Crystal record: MgTaNi2 (Fm-3m)

MgTaNi2 was derived from MgTaRu2 (Fm-3m) by replacing Ru by Ni.

How was it computed?
VASP relaxed the cell in r2SCAN, with PBE PAW potentials (Mg, Ni, Ta_pv), a 500 eV cutoff, Gaussian smearing of 0.1 eV. A copy was also relaxed with BEEF-vdW (VASP) and LDA (Quantum ESPRESSO).

Computing times, on virtual CPUs of a shared Intel Xeon server
Method | k-points | One run
r2SCAN (VASP) | 11×11×11 | not given
BEEF-vdW (VASP) | 11×11×11 | not given
LDA (Quantum ESPRESSO) | 11×11×11 | 2.5 min on 1 CPU
r2SCAN+rVV10 (VASP) | 11×11×11 | not given
One run is the wall time to compute the 4-atom cell from scratch, at fixed geometry with those k-points, plus any analysis of its bands, orbitals and charges, which differs between methods.

The properties listed below are for a state with no moment on Ni. The thermal expansion is from quasi-harmonic theory to first order, for the perfect crystal. Against 74 measured crystals, r2SCAN's mean coefficient was typically 10% off, and one time in ten 30% or more. PBEsol's was no worse, at 9% and 21%. The phonons were computed in supercells, with k-meshes of their own and a smearing of 0.3 eV. The heat capacity is that of harmonic phonons and any free electrons at the static lattice, with the work of expansion. Against 65 measured crystals, the heat capacity in r2SCAN or PBEsol was typically 1.5% off, and one time in ten 5% or more. BEEF-vdW is a GGA with nonlocal correlation for dispersion forces, fitted with surface chemistry in mind.

Where are the atoms?
The crystal is cubic (Fm-3m). Its primitive cell in POSCAR format:
MgTaNi2
1.0
0 3.0192 3.0192
3.0192 0 3.0192
3.0192 3.0192 0
Mg Ni Ta
1 2 1
Direct
0 0 0
0.25 0.25 0.25
0.75 0.75 0.75
0.5 0.5 0.5

What is known of its stability?
At 0 K, r2SCAN finds no imaginary vibration at the zone centre.

What does the calculation predict?
Formation energy (eV/atom): r2SCAN gives −0.148, BEEF-vdW gives −0.163, LDA gives −0.172
Volume per atom (Å³): r2SCAN gives 13.76, BEEF-vdW gives 14.26, LDA gives 13.19
Mean linear thermal expansion coefficient at 300 K (10⁻⁶/K): r2SCAN gives 9.98
Heat capacity at constant pressure at 300 K (J/(K·mol of atoms)): r2SCAN gives 24.1

It has no band gap in r2SCAN, and the states at the Fermi level are mainly Ni d and Ta d.